Computed properties of Zr4NiPt3Ge4 (Pm)

Zr4NiPt3Ge4 was built from ZrPtGe (Pnma) by replacing 25% of the Pt by Pd in an ordered pattern, then replacing Pd by Ni.

Method
The geometry is from r2SCAN (VASP, 500 eV cutoff) under symmetry constraints. Values from PBEsol (VASP) and the machine-learned potential PET-OMat-S follow a separate relaxation.

Computing times, on virtual CPUs of a shared Intel Xeon server
Method | k-points | One run
r2SCAN (VASP) | 5×8×4 | not given
PBEsol (VASP) | 5×8×4 | not given
r2SCAN-L (VASP) | 5×8×4 | not given
SCAN (GPAW) | 5×8×4 | 12 min on 8 CPUs
PET-OMat-S | n/a | under 1 s on 1 CPU
One run is the wall time to compute the 12-atom cell from scratch, at fixed geometry with those k-points, plus any analysis of its bands, orbitals and charges, which differs between methods.

The properties listed below are for a state with no moment on Ni. Optical values are for the mean permittivity over polarisations, from direct transitions, broadened by 0.1 eV or more, and lack excitons, local fields and phonons. They have a k-mesh of their own (8×12×6), which can leave them a few per cent off. In tests on known crystals, the index and extinction at 193 nm were typically 0.1 off, and at times 0.6.

Structure
The crystal is monoclinic, Pm (No. 6), with a = 6.667 Å, b = 3.957 Å, c = 7.622 Å, β = 90.3°. Its sites are Ge 1b (0.752, 1/2, 0.636), 1a (0.246, 0, 0.379), 1a (0.739, 0, 0.106), 1b (0.262, 1/2, 0.880); Zr 1b (0.532, 1/2, 0.319), 1a (0.475, 0, 0.687), 1a (0.976, 0, 0.813), 1b (0.022, 1/2, 0.182); Ni 1b (0.639, 1/2, 0.943); Pt 1a (0.360, 0, 0.063), 1a (0.852, 0, 0.431), 1b (0.144, 1/2, 0.562).

Stability
At 0 K, PET-OMat-S finds no imaginary vibration in a supercell of 48 atoms.

Properties
Formation energy (eV/atom): r2SCAN gives −1.017, PBEsol gives −1.013, PET-OMat-S gives −0.942
Volume per atom (Å³): r2SCAN gives 16.75, PBEsol gives 16.42, PET-OMat-S gives 17.02
Reflectance at 589 nm (%): r2SCAN gives 49.2, PBEsol gives 50.1
Refractive index at 589 nm: r2SCAN gives 3.81, PBEsol gives 3.92
Extinction coefficient at 193 nm: r2SCAN gives 2.17, PBEsol gives 2.29
Bulk modulus (GPa): PET-OMat-S gives 160

It has no band gap in r2SCAN, and the states at the Fermi level are mainly Zr d and Pt d.